Relaxed structures: InGaB2P4

In InGaB2P4, every P atom was replaced by N, As or Sb. Each began in the structure of InGaB2P4, and the atoms and the lattice relaxed within its symmetry.

InGaB2P4 (Amm2), relaxed in AM05 (VASP):
{"group": "Amm2", "cell": {"a": 3.517, "b": 7.056, "c": 10.671}, "sites": [["B", "4e", 0.5, 0.2484, 0.2502], ["Ga", "2a", 0, 0, 0.4987], ["In", "2a", 0, 0, 0.0006], ["P", "2b", 0.5, 0, 0.1574], ["P", "2b", 0.5, 0, 0.6442], ["P", "4d", 0, 0.2426, 0.3494]]}

InGaB2P4 (Amm2), relaxed in BEEF-vdW (VASP):
{"group": "Amm2", "cell": {"a": 3.556, "b": 7.136, "c": 10.815}, "sites": [["B", "4e", 0.5, 0.2472, 0.2503], ["Ga", "2a", 0, 0, 0.4988], ["In", "2a", 0, 0, 0.0005], ["P", "2b", 0.5, 0, 0.1572], ["P", "2b", 0.5, 0, 0.6442], ["P", "4d", 0, 0.2426, 0.3494]]}

InGaB2P4 (Amm2), relaxed in HISS (our DFT code):
{"group": "Amm2", "cell": {"a": 3.518, "b": 7.056, "c": 10.641}, "sites": [["B", "4e", 0.5, 0.2478, 0.2502], ["Ga", "2a", 0, 0, 0.4988], ["In", "2a", 0, 0, 0.0005], ["P", "2b", 0.5, 0, 0.156], ["P", "2b", 0.5, 0, 0.6434], ["P", "4d", 0, 0.2427, 0.3504]]}

InGaB2P4 (Amm2), relaxed in HSE06 (our DFT code):
{"group": "Amm2", "cell": {"a": 3.531, "b": 7.08, "c": 10.706}, "sites": [["B", "4e", 0.5, 0.2479, 0.2502], ["Ga", "2a", 0, 0, 0.4987], ["In", "2a", 0, 0, 0.0006], ["P", "2b", 0.5, 0, 0.1566], ["P", "2b", 0.5, 0, 0.644], ["P", "4d", 0, 0.2428, 0.3498]]}

InGaB2N4 (Amm2), relaxed in AM05 (VASP):
{"group": "Amm2", "cell": {"a": 2.868, "b": 5.779, "c": 8.866}, "sites": [["B", "4e", 0.5, 0.2404, 0.2509], ["Ga", "2a", 0, 0, 0.4992], ["In", "2a", 0, 0, 0.9999], ["N", "2b", 0.5, 0, 0.1662], ["N", "2b", 0.5, 0, 0.647], ["N", "4d", 0, 0.2391, 0.343]]}

InGaB2N4 (Amm2), relaxed in HSE06 (our DFT code):
{"group": "Amm2", "cell": {"a": 2.869, "b": 5.788, "c": 8.839}, "sites": [["B", "4e", 0.5, 0.239, 0.251], ["Ga", "2a", 0, 0, 0.4995], ["In", "2a", 0, 0, 0.9995], ["N", "2b", 0.5, 0, 0.1653], ["N", "2b", 0.5, 0, 0.6464], ["N", "4d", 0, 0.239, 0.3436]]}

InGaB2As4 (Amm2), relaxed in AM05 (VASP):
{"group": "Amm2", "cell": {"a": 3.696, "b": 7.413, "c": 11.112}, "sites": [["As", "2b", 0.5, 0, 0.1549], ["As", "2b", 0.5, 0, 0.6427], ["As", "4d", 0, 0.2431, 0.3514], ["B", "4e", 0.5, 0.2485, 0.2502], ["Ga", "2a", 0, 0, 0.4988], ["In", "2a", 0, 0, 0.0005]]}

InGaB2As4 (Amm2), relaxed in HSE06 (our DFT code):
{"group": "Amm2", "cell": {"a": 3.702, "b": 7.422, "c": 11.128}, "sites": [["As", "2b", 0.5, 0, 0.1543], ["As", "2b", 0.5, 0, 0.6427], ["As", "4d", 0, 0.2432, 0.3516], ["B", "4e", 0.5, 0.248, 0.2502], ["Ga", "2a", 0, 0, 0.4989], ["In", "2a", 0, 0, 0.0005]]}

InGaB2Sb4 (Amm2), relaxed in AM05 (VASP):
{"group": "Amm2", "cell": {"a": 4.024, "b": 8.05, "c": 11.978}, "sites": [["B", "4e", 0.5, 0.2499, 0.7501], ["Ga", "2a", 0, 0, 0.4993], ["In", "2a", 0, 0, 0.0004], ["Sb", "2b", 0.5, 0, 0.1519], ["Sb", "2b", 0.5, 0, 0.6414], ["Sb", "4d", 0, 0.2439, 0.3533]]}

InGaB2Sb4 (Amm2), relaxed in BEEF-vdW (VASP):
{"group": "Amm2", "cell": {"a": 4.086, "b": 8.196, "c": 12.24}, "sites": [["B", "4e", 0.5, 0.2494, 0.2501], ["Ga", "2a", 0, 0, 0.4995], ["In", "2a", 0, 0, 0.9997], ["Sb", "2b", 0.5, 0, 0.1522], ["Sb", "2b", 0.5, 0, 0.6419], ["Sb", "4d", 0, 0.2434, 0.3532]]}

InGaB2Sb4 (Amm2), relaxed in HISS (our DFT code):
{"group": "Amm2", "cell": {"a": 4.013, "b": 8.034, "c": 11.89}, "sites": [["B", "4e", 0.5, 0.2494, 0.2501], ["Ga", "2a", 0, 0, 0.4987], ["In", "2a", 0, 0, 0.0008], ["Sb", "2b", 0.5, 0, 0.1511], ["Sb", "2b", 0.5, 0, 0.6405], ["Sb", "4d", 0, 0.2445, 0.3543]]}

InGaB2Sb4 (Amm2), relaxed in HSE06 (our DFT code):
{"group": "Amm2", "cell": {"a": 4.029, "b": 8.077, "c": 11.968}, "sites": [["B", "4e", 0.5, 0.2493, 0.2501], ["Ga", "2a", 0, 0, 0.4989], ["In", "2a", 0, 0, 0.0004], ["Sb", "2b", 0.5, 0, 0.1515], ["Sb", "2b", 0.5, 0, 0.6412], ["Sb", "4d", 0, 0.2442, 0.3539]]}

InGaB2As4 (Amm2), held on the lattice of InGaB2P4, relaxed in PBEsol (our DFT code):
{"group": "Amm2", "cell": {"a": 3.515, "b": 7.054, "c": 10.676}, "sites": [["As", "2b", 0.5, 0, 0.1581], ["As", "2b", 0.5, 0, 0.6427], ["As", "4d", 0, 0.2439, 0.3499], ["B", "4e", 0.5, 0.248, 0.75], ["Ga", "2a", 0, 0, 0.4978], ["In", "2a", 0, 0, 0.0015]]}

InGaB2As4 (Amm2), held on the lattice of InGaB2P4, relaxed in AM05 (VASP):
{"group": "Amm2", "cell": {"a": 3.517, "b": 7.056, "c": 10.671}, "sites": [["As", "2b", 0.5, 0, 0.1577], ["As", "2b", 0.5, 0, 0.6427], ["As", "4d", 0, 0.2436, 0.3501], ["B", "4e", 0.5, 0.2481, 0.75], ["Ga", "2a", 0, 0, 0.4981], ["In", "2a", 0, 0, 0.0013]]}

InGaB2As4 (Amm2), held on the lattice of InGaB2P4, relaxed in r2SCAN (VASP):
{"group": "Amm2", "cell": {"a": 3.536, "b": 7.096, "c": 10.704}, "sites": [["As", "2b", 0.5, 0, 0.1564], ["As", "2b", 0.5, 0, 0.6423], ["As", "4d", 0, 0.2434, 0.3509], ["B", "4e", 0.5, 0.2493, 0.7501], ["Ga", "2a", 0, 0, 0.4983], ["In", "2a", 0, 0, 0.001]]}

InGaB2As4 (Amm2), held on the lattice of InGaB2P4, relaxed in HSE06 (our DFT code):
{"group": "Amm2", "cell": {"a": 3.53, "b": 7.081, "c": 10.708}, "sites": [["As", "2b", 0.5, 0, 0.1568], ["As", "2b", 0.5, 0, 0.6429], ["As", "4d", 0, 0.2437, 0.3504], ["B", "4e", 0.5, 0.249, 0.7501], ["Ga", "2a", 0, 0, 0.4983], ["In", "2a", 0, 0, 0.0012]]}
